Relaxed structures: ZrB2

A uniaxial stress strained ZrB2 along [0001]. Positive strain is tensile. The atoms and the rest of the lattice relaxed, so that the only stress is the imposed one.

ZrB2 (P6/mmm), relaxed in MS-PBEl (VASP):
{"group": "P6/mmm", "cell": {"a": 3.166, "c": 3.554}, "sites": [["B", "2d", "1/3", "2/3", 0.5], ["Zr", "1a", 0, 0, 0]]}

ZrB2 (P6/mmm), -2% uniaxial strain along [0001], relaxed in r2SCAN (our DFT code):
{"group": "P6/mmm", "cell": {"a": 3.18, "c": 3.481}, "sites": [["B", "2d", "1/3", "2/3", 0.5], ["Zr", "1a", 0, 0, 0]]}

ZrB2 (P6/mmm), -2% uniaxial strain along [0001], relaxed in PBEsol (our DFT code):
{"group": "P6/mmm", "cell": {"a": 3.168, "c": 3.438}, "sites": [["B", "2d", "1/3", "2/3", 0.5], ["Zr", "1a", 0, 0, 0]]}

ZrB2 (P6/mmm), -2% uniaxial strain along [0001], relaxed in LDA (GPAW):
{"group": "P6/mmm", "cell": {"a": 3.142, "c": 3.412}, "sites": [["B", "2d", "1/3", "2/3", 0.5], ["Zr", "1a", 0, 0, 0]]}

ZrB2 (P6/mmm), -2% uniaxial strain along [0001], relaxed in MS-PBEl (VASP):
{"group": "P6/mmm", "cell": {"a": 3.178, "c": 3.483}, "sites": [["B", "2d", "1/3", "2/3", 0.5], ["Zr", "1a", 0, 0, 0]]}

ZrB2 (P6/mmm), -2% uniaxial strain along [0001], relaxed in HSE06 (our DFT code):
{"group": "P6/mmm", "cell": {"a": 3.171, "c": 3.453}, "sites": [["B", "2d", "1/3", "2/3", 0.5], ["Zr", "1a", 0, 0, 0]]}

ZrB2 (P6/mmm), -1% uniaxial strain along [0001], relaxed in r2SCAN (our DFT code):
{"group": "P6/mmm", "cell": {"a": 3.173, "c": 3.517}, "sites": [["B", "2d", "1/3", "2/3", 0.5], ["Zr", "1a", 0, 0, 0]]}

ZrB2 (P6/mmm), -1% uniaxial strain along [0001], relaxed in PBEsol (our DFT code):
{"group": "P6/mmm", "cell": {"a": 3.161, "c": 3.473}, "sites": [["B", "2d", "1/3", "2/3", 0.5], ["Zr", "1a", 0, 0, 0]]}

ZrB2 (P6/mmm), -1% uniaxial strain along [0001], relaxed in LDA (GPAW):
{"group": "P6/mmm", "cell": {"a": 3.135, "c": 3.447}, "sites": [["B", "2d", "1/3", "2/3", 0.5], ["Zr", "1a", 0, 0, 0]]}

ZrB2 (P6/mmm), -1% uniaxial strain along [0001], relaxed in MS-PBEl (VASP):
{"group": "P6/mmm", "cell": {"a": 3.172, "c": 3.519}, "sites": [["B", "2d", "1/3", "2/3", 0.5], ["Zr", "1a", 0, 0, 0]]}

ZrB2 (P6/mmm), -1% uniaxial strain along [0001], relaxed in HSE06 (our DFT code):
{"group": "P6/mmm", "cell": {"a": 3.165, "c": 3.488}, "sites": [["B", "2d", "1/3", "2/3", 0.5], ["Zr", "1a", 0, 0, 0]]}

ZrB2 (P6/mmm), +1% uniaxial strain along [0001], relaxed in r2SCAN (our DFT code):
{"group": "P6/mmm", "cell": {"a": 3.161, "c": 3.588}, "sites": [["B", "2d", "1/3", "2/3", 0.5], ["Zr", "1a", 0, 0, 0]]}

ZrB2 (P6/mmm), +1% uniaxial strain along [0001], relaxed in PBEsol (our DFT code):
{"group": "P6/mmm", "cell": {"a": 3.148, "c": 3.543}, "sites": [["B", "2d", "1/3", "2/3", 0.5], ["Zr", "1a", 0, 0, 0]]}

ZrB2 (P6/mmm), +1% uniaxial strain along [0001], relaxed in LDA (GPAW):
{"group": "P6/mmm", "cell": {"a": 3.123, "c": 3.516}, "sites": [["B", "2d", "1/3", "2/3", 0.5], ["Zr", "1a", 0, 0, 0]]}

ZrB2 (P6/mmm), +1% uniaxial strain along [0001], relaxed in MS-PBEl (VASP):
{"group": "P6/mmm", "cell": {"a": 3.16, "c": 3.59}, "sites": [["B", "2d", "1/3", "2/3", 0.5], ["Zr", "1a", 0, 0, 0]]}

ZrB2 (P6/mmm), +1% uniaxial strain along [0001], relaxed in HSE06 (our DFT code):
{"group": "P6/mmm", "cell": {"a": 3.154, "c": 3.559}, "sites": [["B", "2d", "1/3", "2/3", 0.5], ["Zr", "1a", 0, 0, 0]]}

ZrB2 (P6/mmm), +2% uniaxial strain along [0001], relaxed in r2SCAN (our DFT code):
{"group": "P6/mmm", "cell": {"a": 3.155, "c": 3.623}, "sites": [["B", "2d", "1/3", "2/3", 0.5], ["Zr", "1a", 0, 0, 0]]}

ZrB2 (P6/mmm), +2% uniaxial strain along [0001], relaxed in PBEsol (our DFT code):
{"group": "P6/mmm", "cell": {"a": 3.142, "c": 3.578}, "sites": [["B", "2d", "1/3", "2/3", 0.5], ["Zr", "1a", 0, 0, 0]]}

ZrB2 (P6/mmm), +2% uniaxial strain along [0001], relaxed in LDA (GPAW):
{"group": "P6/mmm", "cell": {"a": 3.117, "c": 3.551}, "sites": [["B", "2d", "1/3", "2/3", 0.5], ["Zr", "1a", 0, 0, 0]]}

ZrB2 (P6/mmm), +2% uniaxial strain along [0001], relaxed in MS-PBEl (VASP):
{"group": "P6/mmm", "cell": {"a": 3.154, "c": 3.626}, "sites": [["B", "2d", "1/3", "2/3", 0.5], ["Zr", "1a", 0, 0, 0]]}

ZrB2 (P6/mmm), +2% uniaxial strain along [0001], relaxed in HSE06 (our DFT code):
{"group": "P6/mmm", "cell": {"a": 3.149, "c": 3.594}, "sites": [["B", "2d", "1/3", "2/3", 0.5], ["Zr", "1a", 0, 0, 0]]}

ZrB2 (P6/mmm), +2% uniaxial strain along [0001], other dimensions held, relaxed in r2SCAN (our DFT code):
{"group": "P6/mmm", "cell": {"a": 3.167, "c": 3.623}, "sites": [["B", "2d", "1/3", "2/3", 0.5], ["Zr", "1a", 0, 0, 0]]}

ZrB2 (P6/mmm), +2% uniaxial strain along [0001], other dimensions held, relaxed in PBEsol (our DFT code):
{"group": "P6/mmm", "cell": {"a": 3.154, "c": 3.578}, "sites": [["B", "2d", "1/3", "2/3", 0.5], ["Zr", "1a", 0, 0, 0]]}

ZrB2 (P6/mmm), +2% uniaxial strain along [0001], other dimensions held, relaxed in LDA (GPAW):
{"group": "P6/mmm", "cell": {"a": 3.129, "c": 3.551}, "sites": [["B", "2d", "1/3", "2/3", 0.5], ["Zr", "1a", 0, 0, 0]]}

ZrB2 (P6/mmm), +2% uniaxial strain along [0001], other dimensions held, relaxed in MS-PBEl (VASP):
{"group": "P6/mmm", "cell": {"a": 3.166, "c": 3.626}, "sites": [["B", "2d", "1/3", "2/3", 0.5], ["Zr", "1a", 0, 0, 0]]}

ZrB2 (P6/mmm), +2% uniaxial strain along [0001], other dimensions held, relaxed in HSE06 (our DFT code):
{"group": "P6/mmm", "cell": {"a": 3.159, "c": 3.594}, "sites": [["B", "2d", "1/3", "2/3", 0.5], ["Zr", "1a", 0, 0, 0]]}
